Relaxed structures: AlB5As6

In AlB5As6, every Al atom was replaced by Sc or In. Each began in the structure of AlB5As6, and the atoms and the lattice relaxed within its symmetry.

ScB5As6 (Amm2), unstable to distortion according to a learned potential, relaxed in LDA (CP2K):
{"group": "Amm2", "cell": {"a": 5.001, "b": 3.369, "c": 21.763}, "sites": [["As", "2a", 0, 0, 0.2153], ["As", "2a", 0, 0, 0.5779], ["As", "2a", 0, 0, 0.9402], ["As", "2b", 0.5, 0, 0.0691], ["As", "2b", 0.5, 0, 0.4301], ["As", "2b", 0.5, 0, 0.791], ["B", "2a", 0, 0, 0.0308], ["B", "2a", 0, 0, 0.6672], ["B", "2b", 0.5, 0, 0.3424], ["B", "2b", 0.5, 0, 0.618], ["B", "2b", 0.5, 0, 0.9777], ["Sc", "2a", 0, 0, 0.3402]]}

InB5As6 (Amm2), unstable to distortion according to a learned potential, relaxed in rev-vdW-DF2 (VASP):
{"group": "Amm2", "cell": {"a": 7.225, "b": 3.489, "c": 18.894}, "sites": [["As", "2a", 0, 0, 0.0893], ["As", "2a", 0, 0, 0.4452], ["As", "2a", 0, 0, 0.8013], ["As", "2b", 0.5, 0, 0.2206], ["As", "2b", 0.5, 0, 0.5533], ["As", "2b", 0.5, 0, 0.8872], ["B", "2a", 0, 0, 0.345], ["B", "2a", 0, 0, 0.9903], ["B", "2b", 0.5, 0, 0.3314], ["B", "2b", 0.5, 0, 0.6637], ["B", "2b", 0.5, 0, 0.9973], ["In", "2a", 0, 0, 0.6753]]}

InB5As6 (Amm2), unstable to distortion according to a learned potential, relaxed in LDA (CP2K):
{"group": "Amm2", "cell": {"a": 7.146, "b": 3.438, "c": 18.612}, "sites": [["As", "2a", 0, 0, 0.0893], ["As", "2a", 0, 0, 0.4455], ["As", "2a", 0, 0, 0.8022], ["As", "2b", 0.5, 0, 0.2203], ["As", "2b", 0.5, 0, 0.553], ["As", "2b", 0.5, 0, 0.8868], ["B", "2a", 0, 0, 0.3454], ["B", "2a", 0, 0, 0.9904], ["B", "2b", 0.5, 0, 0.331], ["B", "2b", 0.5, 0, 0.6634], ["B", "2b", 0.5, 0, 0.997], ["In", "2a", 0, 0, 0.6758]]}
